Relaxed structures: SiC

The amount of N in strained SiC was varied, by putting it in place of one C atom in cells of 32, 16 and 8 atoms. In each cell the atoms and the lattice normal to the strained plane relaxed.

N substituting for C in SiC (Imm2), under -3% of biaxial strain in the (110) plane, 6.25% N, relaxed in PBEsol (Quantum ESPRESSO):
{"group": "Fmm2", "cell": {"a": 11.96, "b": 12.435, "c": 8.457}, "sites": [["C", "4a", 0, 0, 0.9987], ["C", "8b", 0.25, 0.25, 0.4987], ["C", "8c", 0, 0.2492, 0.4993], ["C", "8d", 0.2487, 0, 0.498], ["C", "16e", 0.1241, 0.1246, 0.7473], ["C", "16e", 0.1247, 0.124, 0.2499], ["N", "4a", 0, 0, 0.4994], ["Si", "8c", 0, 0.1251, 0.8763], ["Si", "8c", 0, 0.1266, 0.3747], ["Si", "8d", 0.1253, 0, 0.1262], ["Si", "8d", 0.1261, 0, 0.6279], ["Si", "16e", 0.1251, 0.2497, 0.1271], ["Si", "16e", 0.2496, 0.1251, 0.8756]]}

N substituting for C in SiC (Imm2), under -3% of biaxial strain in the (110) plane, 12.5% N, relaxed in PBEsol (Quantum ESPRESSO):
16
Lattice="0 5.9798 0 -4.2283 2.9899 -3.1071 -4.2283 -2.9899 3.1071" pbc="T T T"
Si -5.271 2.99 -1.559
C -2.127 4.491 -1.559
Si -5.294 5.98 -1.587
C -2.127 7.469 -1.559
N -4.235 0 0
C -0.011 0 0
Si -7.39 1.491 0
Si -3.141 1.52 0
C -4.25 2.99 0
C -0.002 2.99 0
Si -7.39 4.489 0
Si -3.141 4.46 0
C -2.127 -1.489 1.559
Si -5.294 0 1.587
C -2.127 1.489 1.559
Si -5.271 2.99 1.559

N substituting for C in SiC (Imm2), under -3% of biaxial strain in the (110) plane, 25% N, relaxed in PBEsol (Quantum ESPRESSO):
8
Lattice="0 -2.9899 3.0925 0 -2.9899 -3.0925 4.2283 -2.9899 0" pbc="T T T"
Si 3.171 -5.98 -1.559
C 2.101 -4.485 -1.546
N 4.219 -5.98 0
Si 1.081 -4.492 0
C 4.217 -2.99 0
Si 1.081 -1.488 0
C 2.101 -4.485 1.546
Si 3.171 -5.98 1.559
